Relaxed structures: PtCdPb

The outermost plane of Cd on both faces of a (110) film of PtCdPb was replaced by Li, Ag or Hg. The film has 12 atoms in its cell. They relaxed, at the in-plane lattice that an earlier step gave it.

A (110) film of PtCdPb, about 9 Å thick, relaxed in PBEsol (VASP):
12
Lattice="6.5095 0 0 0 4.6029 0 0 0 19.9044" pbc="T T F"
Pb 4.879 0 6.369
Cd 1.764 0 6.663
Pt 3.315 2.301 6.651
Pt 6.409 0 8.727
Pb 1.563 2.301 8.839
Cd 4.853 2.301 8.862
Cd 1.599 0 11.043
Pb 4.818 0 11.066
Pt 3.154 2.301 11.177
Cd 5.019 2.301 13.242
Pt 0.06 0 13.254
Pb 1.624 2.301 13.535

A (110) film of PtCdPb, about 9 Å thick, with Li for the outermost Cd, relaxed in PBEsol (VASP):
12
Lattice="6.5095 0 0 0 4.6029 0 0 0 20.1655" pbc="T T F"
Pb 4.824 0 6.628
Li 1.739 0 6.835
Pt 3.351 2.301 6.856
Pt 6.434 0 8.863
Pb 1.555 2.301 8.878
Cd 4.88 2.301 9.083
Cd 1.625 0 11.082
Pb 4.81 0 11.287
Pt 3.179 2.301 11.302
Pt 0.096 0 13.309
Li 4.994 2.301 13.33
Pb 1.569 2.301 13.537

A (110) film of PtCdPb, about 9 Å thick, with Ag for the outermost Cd, relaxed in PBEsol (VASP):
12
Lattice="6.5095 0 0 0 4.6029 0 0 0 20.1655" pbc="T T F"
Pb 4.851 0 6.545
Pt 3.329 2.301 6.8
Ag 1.807 0 6.919
Pt 6.393 0 8.89
Pb 1.557 2.301 8.92
Cd 4.845 2.301 9.017
Cd 1.59 0 11.149
Pb 4.812 0 11.245
Pt 3.139 2.301 11.276
Ag 5.062 2.301 13.246
Pt 0.074 0 13.365
Pb 1.596 2.301 13.621

A (110) film of PtCdPb, about 9 Å thick, with Hg for the outermost Cd, relaxed in PBEsol (VASP):
12
Lattice="6.5095 0 0 0 4.6029 0 0 0 20.1655" pbc="T T F"
Pb 4.89 0 6.514
Hg 1.709 0 6.655
Pt 3.317 2.301 6.743
Pt 6.426 0 8.892
Pb 1.582 2.301 8.958
Cd 4.858 2.301 8.964
Cd 1.604 0 11.201
Pb 4.837 0 11.208
Pt 3.172 2.301 11.274
Pt 0.063 0 13.422
Hg 4.964 2.301 13.51
Pb 1.635 2.301 13.651
